Computed properties of In2GaAlO6 (Cm)

In2GaAlO6 was modelled from Ga3AlO6 (Cm; itself made from Ga2O3 by substitution) by replacing 66.7% of the Ga by In in an ordered pattern.

Method
We optimised the atoms and lattice with plane-wave PBEsol in our DFT code, keeping the symmetry. We then ran the hybrid HSE06@PBE (GPAW) on the result. For comparison we relaxed it with the machine-learned potential SevenNet-0.

Computing times, on virtual CPUs of a shared Intel Xeon (Granite Rapids) server
Method | k-points | One run
PBEsol (our DFT code) | 9×9×5 | 2.4 min on 1 CPU
r2SCAN+D4 (our DFT code) | 9×9×5 | 83 s on 1 CPU
HSE06@PBE (GPAW) | 5×5×3 | not given
SevenNet-0 | n/a | under 1 s on 1 CPU
One run is the wall time to compute the 10-atom cell from scratch, at fixed geometry with those k-points, plus any analysis of its bands, orbitals and charges, which differs between methods.

The cell's proportions changed by 26% as it relaxed. A machine-learned potential finds that this structure, once disturbed, distorts and gains at least 104 meV per atom.

Structure
The crystal is monoclinic (Cm). Its primitive cell in extended XYZ format, in Å:
10
Lattice="-5.6111 -1.5507 0.1865 -5.6111 1.5507 0.1865 1.429 0 -6.4976" pbc="T T T"
O -4.497 0 -4.876
O -5.271 0 -1.177
O -8.746 0 -2.801
O -1.086 0 -3.402
O -2.156 0 -0.922
O -7.701 0 -5.158
Al -2.877 0 -4.126
Ga -6.893 0 -2.033
In -9.546 0 -0.767
In -0.192 0 -5.362

Al has 6 O at 1.78 to 2.12 Å; In has 6 O at 2.05 to 2.45 Å; Ga has 6 O at 1.83 to 2.20 Å.

Stability
At 0 K, PBEsol finds no imaginary vibration at the zone centre, though SevenNet-0 finds it unstable, with imaginary vibration at the zone centre (down to 91i cm⁻¹).

Properties
Band gap (eV): PBEsol gives 1.74, HSE06@PBE gives 3.39
Formation energy (eV/atom): PBEsol gives −1.964, SevenNet-0 gives −1.928
Volume per atom (Å³): PBEsol gives 11.22, SevenNet-0 gives 11.73
Harmonic-mean electron mass (m_e): PBEsol gives 0.214

In PBEsol the gap is direct; the valence edge is mainly O p; the conduction edge is mainly In s and O s.